Triclinic Si6Ge3CSn2 from first principles

Si6Ge3CSn2 was derived from Si3Ge2Sn (Cm; itself made from Ge by substitution) by replacing 25% of the Ge by C in an ordered pattern.

PBEsol: plane-wave DFT, gave the structure
PET-OMat-S: machine-learned potential, relaxed for itself

Computing times, on virtual CPUs of a shared Intel Xeon (Granite Rapids) server
Method | k-points | One run
PBEsol | 5×5×5 | 5.1 min on 1 CPU
PET-OMat-S | n/a | under 1 s on 1 CPU
One run is the wall time to compute the 12-atom cell from scratch, at fixed geometry with those k-points, plus any analysis of its bands, orbitals and charges, which differs between methods.

The formation energy's elemental references include diamond-cubic C.

data_Si6Ge3CSn2
_symmetry_space_group_name_H-M 'P1'
_symmetry_Int_Tables_number 1
_cell_length_a 6.697
_cell_length_b 6.699
_cell_length_c 6.721
_cell_angle_alpha 60.2
_cell_angle_beta 80.34
_cell_angle_gamma 70.21
loop_
_atom_site_label
_atom_site_fract_x
_atom_site_fract_y
_atom_site_fract_z
Si1 0.9998 0.0004 0.0006
Si2 0.5001 0.4855 0.0356
Si3 0.877 0.3483 0.0672
Si4 0.3691 0.8585 0.02
Si5 0.8912 0.6662 0.3025
Si6 0.3095 0.237 0.3116
C1 0.997 0.3455 0.313
Ge1 0.5043 0.8464 0.3271
Ge2 0.4056 0.5499 0.684
Ge3 0.9023 0.0928 0.617
Sn1 0.0002 0.653 0.668
Sn2 0.494 0.1665 0.6533

Method | Formation energy (eV/atom) | Volume per atom (Å³) | Bulk modulus (GPa) | Shear modulus (GPa)
PBEsol | 0.186 | 20.52 | 82 | 49
PET-OMat-S | 0.198 | 21.10 | 75 | 43

It has no band gap in PBEsol.

At 0 K, PBEsol finds no imaginary vibration at the zone centre. In PBEsol it is unstable against its elements.